Relaxed structures: YAl3Ga2N6

In YAl3Ga2N6, every Ga atom was replaced by B or In. Each began in the structure of YAl3Ga2N6, and the atoms and the lattice relaxed within its symmetry.

YAl3B2N6 (P3m1), relaxed in PBEsol (VASP):
{"group": "P3m1", "cell": {"a": 2.799, "c": 18.444}, "sites": [["Al", "1a", 0, 0, 0.057], ["Al", "1a", 0, 0, 0.4798], ["Al", "1c", "2/3", "1/3", 0.3493], ["B", "1b", "1/3", "2/3", 0.6761], ["B", "1c", "2/3", "1/3", 0.8558], ["N", "1a", 0, 0, 0.2888], ["N", "1a", 0, 0, 0.6783], ["N", "1b", "1/3", "2/3", 0.4126], ["N", "1b", "1/3", "2/3", 0.8564], ["N", "1c", "2/3", "1/3", 0.1082], ["N", "1c", "2/3", "1/3", 0.5345], ["Y", "1b", "1/3", "2/3", 0.2032]]}

YAl3In2N6 (P3m1), held on the lattice of YAl3Ga2N6, relaxed in PBEsol (VASP):
{"group": "P3m1", "cell": {"a": 3.012, "c": 14.732}, "sites": [["Al", "1a", 0, 0, 0.003], ["Al", "1a", 0, 0, 0.4905], ["Al", "1c", "2/3", "1/3", 0.3412], ["In", "1b", "1/3", "2/3", 0.6556], ["In", "1c", "2/3", "1/3", 0.8376], ["N", "1a", 0, 0, 0.2695], ["N", "1a", 0, 0, 0.7465], ["N", "1b", "1/3", "2/3", 0.416], ["N", "1b", "1/3", "2/3", 0.9314], ["N", "1c", "2/3", "1/3", 0.0748], ["N", "1c", "2/3", "1/3", 0.5616], ["Y", "1b", "1/3", "2/3", 0.1722]]}
